Relaxed structures: Sc2Ge2Te7

In Sc2Ge2Te7, every Sc atom was replaced by Ga, Y, In or Lu. Each began in the structure of Sc2Ge2Te7, and the atoms and the lattice relaxed within its symmetry.

Sc2Ge2Te7 (C2/m), unstable to distortion according to a learned potential, relaxed in PBEsol (VASP):
{"group": "C2/m", "cell": {"a": 9.645, "b": 11.53, "c": 6.645, "beta": 99.17}, "sites": [["Ge", "4i", 0.247, 0.5, 0.5886], ["Sc", "4g", 0, 0.2939, 0], ["Te", "2c", 0, 0, 0.5], ["Te", "4i", 0.0681, 0.5, 0.2373], ["Te", "8j", 0.2388, 0.2966, 0.7727]]}

Ga2Ge2Te7 (C2/m), unstable to distortion according to a learned potential, relaxed in r2SCAN (VASP):
{"group": "C2/m", "cell": {"a": 8.069, "b": 14.553, "c": 7.23, "beta": 99.21}, "sites": [["Ga", "4g", 0, 0.3769, 0], ["Ge", "4i", 0.21, 0.5, 0.6768], ["Te", "2c", 0, 0, 0.5], ["Te", "4i", 0.1472, 0.5, 0.2707], ["Te", "8j", 0.2405, 0.328, 0.8297]]}

Y2Ge2Te7 (C2/m), unstable to distortion according to a learned potential, relaxed in r2SCAN (VASP) (doubtful: it relaxed to a cell whose proportions differ from the given one's by over 8%):
{"group": "C2/m", "cell": {"a": 10.364, "b": 11.934, "c": 6.701, "beta": 101.13}, "sites": [["Ge", "4i", 0.236, 0, 0.4159], ["Te", "2c", 0, 0, 0.5], ["Te", "4i", 0.0825, 0.5, 0.2535], ["Te", "8j", 0.2408, 0.3114, 0.7763], ["Y", "4g", 0, 0.2918, 0]]}

Lu2Ge2Te7 (C2/m), unstable to distortion according to a learned potential, relaxed in r2SCAN (VASP):
{"group": "C2/m", "cell": {"a": 10.038, "b": 12.109, "c": 6.757, "beta": 101.96}, "sites": [["Ge", "4i", 0.2364, 0, 0.4058], ["Lu", "4g", 0, 0.3005, 0], ["Te", "2c", 0, 0, 0.5], ["Te", "4i", 0.0822, 0.5, 0.2529], ["Te", "8j", 0.2424, 0.3117, 0.7812]]}

Ga2Ge2Te7 (C2/m), held on the lattice of Sc2Ge2Te7, relaxed in PBEsol (VASP):
{"group": "C2/m", "cell": {"a": 9.646, "b": 11.529, "c": 6.645, "beta": 99.19}, "sites": [["Ga", "4g", 0, 0.2922, 0], ["Ge", "4i", 0.2442, 0.5, 0.5888], ["Te", "2c", 0, 0, 0.5], ["Te", "4i", 0.046, 0.5, 0.2442], ["Te", "8j", 0.2403, 0.2005, 0.2178]]}

Ga2Ge2Te7 (C2/m), held on the lattice of Sc2Ge2Te7, relaxed in r2SCAN (VASP):
{"group": "C2/m", "cell": {"a": 9.723, "b": 12.003, "c": 6.752, "beta": 101.95}, "sites": [["Ga", "4g", 0, 0.3031, 0], ["Ge", "4i", 0.2424, 0, 0.3963], ["Te", "2c", 0, 0, 0.5], ["Te", "4i", 0.0514, 0.5, 0.2525], ["Te", "8j", 0.2353, 0.1945, 0.2075]]}
